Monoclinic ZrSnS3Te from first principles

ZrSnS3Te was modelled from Sn2S3Te (C2; itself made from SnS2 by substitution) by making a 4 + 4 superlattice of Sn and Zr (100) planes (on the ordered crystal's own axes).

Method
Structure relaxed by r2SCAN in the program VASP. Also run on that structure: the hybrid PBE0@PBE (GPAW). Relaxed separately: PBEsol (VASP).

Computing times, on virtual CPUs of a shared server
Method | k-points | One run
r2SCAN (VASP) | 4×3×1 | not given
r2SCAN (GPAW) | 4×3×1 | 60 min on 8 CPUs
PBEsol (VASP) | 4×3×1 | not given
PBE0@PBE (GPAW) | 2×2×1 | 3.1 min on 8 CPUs
One run is the wall time to compute the 24-atom cell from scratch, at fixed geometry with those k-points, plus any analysis of its bands, orbitals and charges, which differs between methods.

Spin-orbit coupling is left out of the properties listed below, though the crystal holds Te. The formation energy's elemental references include the S8 molecule.

Structure
The crystal is monoclinic, P21 (No. 4), with a = 6.230 Å, b = 6.013 Å, c = 21.222 Å, β = 93.3°. Its sites are S 2a (0.266, 0.132, 0.2416), 2a (0.289, 0.132, 0.7541), 2a (0.228, 0.139, 0.0002), 2a (0.218, 0.131, 0.5015), 2a (0.245, 0.620, 0.1208), 2a (0.743, 0.110, 0.3708); Zr 2a (0.502, 0.387, 0.6948), 2a (0.016, 0.388, 0.5619); Sn 2a (0.485, 0.380, 0.1830), 2a (0.001, 0.380, 0.0595); Te 2a (0.740, 0.093, 0.1200), 2a (0.234, 0.609, 0.3697).

Stability
At 0 K, the machine-learned potential PET-OMAD-S finds no imaginary vibration at the zone centre.

Properties
Property | r2SCAN | PBE0@PBE | PBEsol
Band gap (eV) | 1.61 | 3.06 | 1.12
Formation energy (eV/atom) | −0.803 | n/a | −0.614
Volume per atom (Å³) | 33.07 | n/a | 30.53
Harmonic-mean electron mass (m_e) | 1.026 | n/a | 0.948

In r2SCAN the gap is indirect; the valence edge is mainly Te p and S p; the conduction edge is mainly Zr d. GLLB-SC in the program GPAW has no result, as it didn't converge within the allowed steps.